Relaxed structures: GeSi2C2Sn

One point defect at a time was put into GeSi2C2Sn: C vacancy; Ge-on-Si antisite. The perfect cell has 30 atoms. Its lattice was held, and the atoms relaxed.

A neutral C vacancy in GeSi2C2Sn (I-4m2), 30-atom cell, relaxed in r2SCAN:
29
Lattice="3.4939 -6.9878 0 6.9878 3.4939 0 -1.747 -5.2409 7.5877" pbc="T T T"
Ge 3.494 -3.494 0.007
Si 3.47 -5.238 1.523
Si 7.01 -5.237 1.485
Si 3.518 -1.75 1.523
Si 6.966 1.743 1.485
Si 6.988 -1.747 1.594
C 5.228 -5.223 2.444
C 1.76 -1.765 2.444
C 1.763 -5.23 2.526
C 8.735 -5.241 2.459
C 5.225 -1.758 2.526
Sn 5.241 -6.988 3.74
Sn 1.709 -7.009 3.798
Sn 5.279 0.021 3.798
Sn 1.943 -3.472 3.953
Sn 5.045 -3.516 3.953
C 3.495 -7.217 5.079
C 6.987 -6.759 5.079
C 0.046 -3.545 5.146
C 6.942 -3.443 5.146
Si 6.962 -8.482 5.916
Si 3.52 -5.494 5.916
Si 3.512 -8.848 6.099
Si 0 -5.241 6.1
Si 6.97 -5.128 6.099
Ge 8.673 -8.718 7.543
Ge 1.808 -5.258 7.543
Ge 5.296 -8.697 7.58
Ge 5.186 -5.279 7.58

A neutral C vacancy in GeSi2C2Sn (I-4m2), 30-atom cell, relaxed in PBEsol:
29
Lattice="3.4748 -6.9496 0 6.9496 3.4748 0 -1.7374 -5.2122 7.6049" pbc="T T T"
Ge 3.475 -3.475 0.001
Si 6.964 -5.207 1.521
Si 6.935 1.732 1.521
Si 3.453 -5.2 1.566
Si 3.497 -1.749 1.566
Si 6.95 -1.737 1.622
C 1.743 -5.2 2.53
C 5.209 -5.189 2.453
C 8.687 -5.212 2.47
C 1.741 -1.761 2.453
C 5.206 -1.75 2.53
Sn 5.212 -6.95 3.748
Sn 1.694 -6.968 3.81
Sn 5.255 0.019 3.81
Sn 1.943 -3.463 3.976
Sn 5.006 -3.487 3.976
C 3.476 -7.171 5.084
C 6.948 -6.728 5.084
C 0.038 -3.53 5.158
C 6.912 -3.42 5.158
Si 6.936 -8.479 5.867
Si 3.488 -5.421 5.867
Si 3.502 -8.8 6.093
Si 0 -5.212 6.103
Si 6.923 -5.1 6.093
Ge 8.611 -8.666 7.564
Ge 5.293 -8.649 7.585
Ge 5.131 -5.251 7.585
Ge 1.813 -5.234 7.564

A neutral Ge-on-Si antisite in GeSi2C2Sn (I-4m2), 30-atom cell, relaxed in r2SCAN:
30
Lattice="3.4939 -6.9878 0 6.9878 3.4939 0 -1.747 -5.2409 7.5877" pbc="T T T"
Ge 6.988 -3.494 0.001
Ge 3.499 0.013 0.004
Ge 6.982 -0.013 0.004
Ge 3.494 -5.241 1.451
Si 7.026 -5.235 1.5
Si 6.95 -1.753 1.5
Si 3.483 -1.732 1.502
Si 6.999 1.732 1.502
C 1.659 -5.243 2.51
C 5.329 -5.239 2.51
C 8.76 -5.241 2.479
C 1.747 -1.747 2.479
C 5.216 -1.747 2.479
Sn 1.741 -6.991 3.8
Sn 5.254 -6.987 3.796
Sn 1.734 -3.495 3.796
Sn 5.247 -3.491 3.8
Sn 5.241 0 3.798
C 3.501 -6.98 5.101
C 6.993 -6.994 5.117
C -0.005 -3.488 5.117
C 3.487 -3.502 5.101
C 6.988 -3.494 5.119
Si 3.501 -8.729 6.086
Si 6.98 -8.74 6.086
Si 0.011 -5.239 6.092
Si 3.494 -5.241 6.09
Si 6.977 -5.243 6.092
Ge 1.746 -8.674 7.556
Ge 5.242 -1.808 7.556

A neutral Ge-on-Si antisite in GeSi2C2Sn (I-4m2), 30-atom cell, relaxed in PBEsol:
30
Lattice="3.4748 -6.9496 0 6.9496 3.4748 0 -1.7374 -5.2122 7.6049" pbc="T T T"
Ge 6.95 -3.475 0
Ge 3.48 0.014 0.003
Ge 6.944 -0.014 0.003
Ge 3.475 -5.212 1.47
Si 6.989 -5.206 1.522
Si 0.013 -1.754 1.524
Si 3.462 -1.721 1.524
Si 6.91 -1.744 1.522
C 1.652 -5.215 2.513
C 5.297 -5.209 2.513
C 8.714 -5.212 2.485
C 1.737 -1.737 2.485
C 5.186 -1.737 2.485
Sn 1.732 -6.952 3.81
Sn 5.225 -6.948 3.805
Sn 1.725 -3.477 3.805
Sn 5.217 -3.472 3.81
Sn 5.212 0 3.808
C 6.955 -6.956 5.13
C 3.482 -6.941 5.114
C -0.005 -3.469 5.13
C 3.468 -3.483 5.114
C 6.95 -3.475 5.132
Si 3.483 -8.68 6.081
Si 0.012 -5.21 6.088
Si 3.475 -5.212 6.087
Si 6.938 -5.215 6.088
Si 3.467 -1.744 6.081
Ge 1.736 -8.62 7.571
Ge 5.213 -1.804 7.571
